Relaxed structures: Pb3O4

In Pb3O4, one Pb atom in 12 (3-fold site) was replaced by Mn, Fe or Au. All runs used one cell of 28 atoms, in which the atoms and the lattice relaxed.

Mn substituting for Pb (3-fold site) in Pb3O4 (P42/mbc), 1 in 12, spin-polarized, relaxed in r2SCAN:
28
Lattice="0 0 6.8209 9.6099 -0.0944 0 -0.0875 7.7612 0" pbc="T T T"
Pb 6.552 0.737 0
O 1.174 1.128 0
Mn 2.397 2.568 0
O 5.843 2.971 0
O 3.202 4.322 0
Pb 7.815 4.639 0
Pb 2.938 6.662 0
O 8.515 6.923 0
Pb 0.02 0.147 1.72
O 7.905 1.327 1.715
O 3.026 2.352 1.723
Pb 4.741 3.846 1.748
O 6.451 5.247 1.683
O 1.565 6.502 1.734
Pb 3.14 0.867 3.41
O 0.871 1.248 3.41
O 5.582 2.636 3.41
Pb 7.864 2.825 3.41
Pb 1.508 4.953 3.41
O 3.817 5.019 3.41
O 8.716 6.609 3.41
Pb 6.442 6.719 3.41
Pb 0.02 0.147 5.101
O 7.905 1.327 5.106
O 3.026 2.352 5.098
Pb 4.741 3.846 5.073
O 6.451 5.247 5.138
O 1.565 6.502 5.087

Mn substituting for Pb (3-fold site) in Pb3O4 (P42/mbc), 1 in 12, spin-polarized, relaxed in PBEsol:
28
Lattice="0 0 6.8684 9.7227 -0.093 0 -0.0906 7.4362 0" pbc="T T T"
Pb 6.646 0.576 0
O 1.117 1.17 0
Mn 2.435 2.489 0
O 5.899 2.804 0
O 3.237 4.174 0
Pb 7.879 4.303 0
Pb 2.953 6.509 0
O 8.65 6.594 0
Pb 0.009 0.174 1.74
O 7.941 1.269 1.739
O 3.083 2.187 1.672
O 6.576 5 1.716
Pb 4.792 3.687 1.761
O 1.63 6.285 1.783
Pb 3.126 0.718 3.434
O 0.869 1.29 3.434
O 5.623 2.484 3.434
Pb 7.888 2.809 3.434
Pb 1.556 4.688 3.434
O 3.859 4.854 3.434
O 8.847 6.287 3.434
Pb 6.572 6.511 3.434
Pb 0.009 0.174 5.128
O 7.941 1.269 5.13
Pb 4.792 3.687 5.108
O 1.63 6.285 5.086
O 3.083 2.187 5.196
O 6.576 5 5.152

Mn substituting for Pb (3-fold site) in Pb3O4 (P42/mbc), 1 in 12, spin-polarized, relaxed in r2SCAN+rVV10:
28
Lattice="0 0 6.8143 9.6435 -0.0706 0 -0.0717 7.4474 0" pbc="T T T"
Pb 6.571 0.58 0
O 1.128 1.145 0
Mn 2.388 2.541 0
O 5.823 2.795 0
O 3.287 4.241 0
Pb 7.877 4.34 0
Pb 2.966 6.534 0
O 8.6 6.594 0
Pb 0.014 0.136 1.724
O 7.892 1.272 1.714
O 2.98 2.313 1.736
Pb 4.779 3.706 1.746
O 6.534 5.037 1.677
O 1.617 6.246 1.74
Pb 3.113 0.782 3.407
O 0.846 1.256 3.407
O 5.599 2.489 3.407
Pb 7.875 2.797 3.407
Pb 1.576 4.653 3.407
O 3.874 4.893 3.407
O 8.771 6.303 3.407
Pb 6.505 6.533 3.407
Pb 0.014 0.136 5.091
O 7.892 1.272 5.1
O 2.98 2.313 5.078
Pb 4.779 3.706 5.068
O 6.534 5.037 5.138
O 1.617 6.246 5.074

Fe substituting for Pb (3-fold site) in Pb3O4 (P42/mbc), 1 in 12, spin-polarized, relaxed in r2SCAN:
28
Lattice="0 0 6.6449 8.7742 0.0407 0 0.0405 9.0021 0" pbc="T T T"
O 1.102 0.957 0
Pb 5.759 1.351 0
Fe 2.161 2.499 0
O 5.518 3.655 0
O 3.287 5.467 0
Pb 7.429 5.849 0
Pb 3.017 7.717 0
O 7.637 8.178 0
Pb 8.735 0.062 1.668
O 7.184 1.534 1.697
O 2.784 3.063 1.668
Pb 4.383 4.57 1.658
O 5.961 6.045 1.671
O 1.543 7.535 1.661
O 0.796 1.227 3.322
Pb 3.119 1.589 3.322
Pb 7.527 3.025 3.322
O 5.161 3.343 3.322
O 3.563 5.758 3.322
Pb 1.238 6.049 3.322
Pb 5.672 7.519 3.322
O 7.973 7.836 3.322
O 7.184 1.534 4.948
Pb 8.735 0.062 4.977
O 2.784 3.063 4.977
Pb 4.383 4.57 4.987
O 5.961 6.045 4.973
O 1.543 7.535 4.984

Fe substituting for Pb (3-fold site) in Pb3O4 (P42/mbc), 1 in 12, spin-polarized, relaxed in PBEsol:
28
Lattice="0 0 6.6895 8.4786 0.0292 0 0.0264 9.1979 0" pbc="T T T"
O 1.146 0.926 0
Pb 5.511 1.451 0
Fe 2.157 2.452 0
O 5.387 3.772 0
O 3.102 5.545 0
Pb 7.212 6.066 0
Pb 2.958 7.813 0
O 7.299 8.404 0
O 2.687 3.066 1.642
Pb 8.433 0.054 1.681
O 6.925 1.574 1.714
Pb 4.226 4.667 1.662
O 5.744 6.206 1.679
O 1.475 7.677 1.665
O 0.804 1.23 3.345
Pb 3.134 1.65 3.345
Pb 7.369 3.035 3.345
O 4.993 3.432 3.345
O 3.392 5.838 3.345
Pb 1.072 6.236 3.345
Pb 5.353 7.64 3.345
O 7.653 8.029 3.345
Pb 8.433 0.054 5.008
O 6.925 1.574 4.975
O 2.687 3.066 5.048
Pb 4.226 4.667 5.027
O 5.744 6.206 5.01
O 1.475 7.677 5.024

Fe substituting for Pb (3-fold site) in Pb3O4 (P42/mbc), 1 in 12, spin-polarized, relaxed in r2SCAN+rVV10:
28
Lattice="0 0 6.6158 8.6416 0.0533 0 0.0531 8.9454 0" pbc="T T T"
O 1.111 0.941 0
Pb 5.643 1.342 0
Fe 2.107 2.523 0
O 5.466 3.644 0
O 3.211 5.423 0
Pb 7.368 5.806 0
Pb 3.016 7.673 0
O 7.509 8.134 0
Pb 8.602 0.069 1.66
O 7.063 1.54 1.692
O 2.717 3.064 1.678
Pb 4.326 4.55 1.651
O 5.896 6.023 1.662
O 1.542 7.473 1.653
O 0.786 1.228 3.308
Pb 3.101 1.578 3.308
Pb 7.454 3.03 3.308
O 5.092 3.317 3.308
O 3.525 5.75 3.308
Pb 1.203 5.987 3.308
Pb 5.567 7.495 3.308
O 7.863 7.782 3.308
O 7.063 1.54 4.924
O 2.717 3.064 4.937
Pb 8.602 0.069 4.956
Pb 4.326 4.55 4.965
O 5.896 6.023 4.954
O 1.542 7.473 4.963

Au substituting for Pb (3-fold site) in Pb3O4 (P42/mbc), 1 in 12, relaxed in r2SCAN:
28
Lattice="0 0 6.8511 9.5442 -0.0154 0 -0.0264 7.8643 0" pbc="T T T"
Pb 6.511 0.773 0
O 1.294 0.976 0
Au 2.407 2.724 0
O 5.795 3.015 0
O 3.441 4.519 0
Pb 7.834 4.745 0
Pb 2.966 6.906 0
O 8.483 7.01 0
Pb 0.013 0.028 1.733
O 7.865 1.34 1.71
O 6.45 5.333 1.681
O 1.636 6.537 1.723
Pb 4.786 3.939 1.771
O 2.78 2.791 1.985
Pb 3.026 1.093 3.426
O 0.759 1.218 3.426
O 5.58 2.707 3.426
Pb 7.929 2.806 3.426
Pb 1.621 4.927 3.426
O 3.944 5.167 3.426
O 8.68 6.712 3.426
Pb 6.399 6.8 3.426
O 2.78 2.791 4.866
Pb 0.013 0.028 5.119
O 7.865 1.34 5.141
Pb 4.786 3.939 5.081
O 1.636 6.537 5.128
O 6.45 5.333 5.17

Au substituting for Pb (3-fold site) in Pb3O4 (P42/mbc), 1 in 12, relaxed in PBEsol:
28
Lattice="0 0 6.9079 9.7456 -0.0492 0 -0.0556 7.4169 0" pbc="T T T"
Pb 6.677 0.506 0
O 1.221 1.025 0
Au 2.441 2.652 0
O 5.822 2.719 0
Pb 7.918 4.243 0
O 3.565 4.348 0
O 8.73 6.485 0
Pb 2.999 6.68 0
O 7.962 1.216 1.734
O 6.607 4.977 1.699
Pb 0.006 0.045 1.755
Pb 4.866 3.679 1.795
O 1.763 6.292 1.808
O 2.8 2.645 1.975
Pb 2.987 0.834 3.454
O 0.733 1.259 3.454
O 5.655 2.443 3.454
Pb 7.99 2.718 3.454
Pb 1.716 4.544 3.454
O 4.04 4.92 3.454
O 8.875 6.22 3.454
Pb 6.596 6.476 3.454
O 2.8 2.645 4.933
Pb 4.866 3.679 5.113
O 1.763 6.292 5.099
Pb 0.006 0.045 5.152
O 7.962 1.216 5.174
O 6.607 4.977 5.209

Au substituting for Pb (3-fold site) in Pb3O4 (P42/mbc), 1 in 12, relaxed in r2SCAN+rVV10:
28
Lattice="0 0 6.7879 9.5704 0.0097 0 -0.0063 7.5957 0" pbc="T T T"
Pb 6.502 0.628 0
O 1.095 0.997 0
Au 2.369 2.716 0
O 5.762 2.867 0
Pb 7.892 4.456 0
O 3.584 4.567 0
O 8.502 6.691 0
Pb 3.008 6.84 0
Pb 9.566 0.027 1.71
O 7.813 1.274 1.719
Pb 4.795 3.833 1.745
O 6.506 5.104 1.672
O 1.707 6.348 1.717
O 2.895 2.75 2.006
Pb 3.037 0.983 3.394
O 0.761 1.226 3.394
O 5.595 2.611 3.394
Pb 7.926 2.789 3.394
Pb 1.668 4.704 3.394
O 4.015 5.082 3.394
O 8.736 6.432 3.394
Pb 6.459 6.628 3.394
O 2.895 2.75 4.782
Pb 4.795 3.833 5.043
Pb 9.566 0.027 5.078
O 7.813 1.274 5.069
O 6.506 5.104 5.116
O 1.707 6.348 5.071
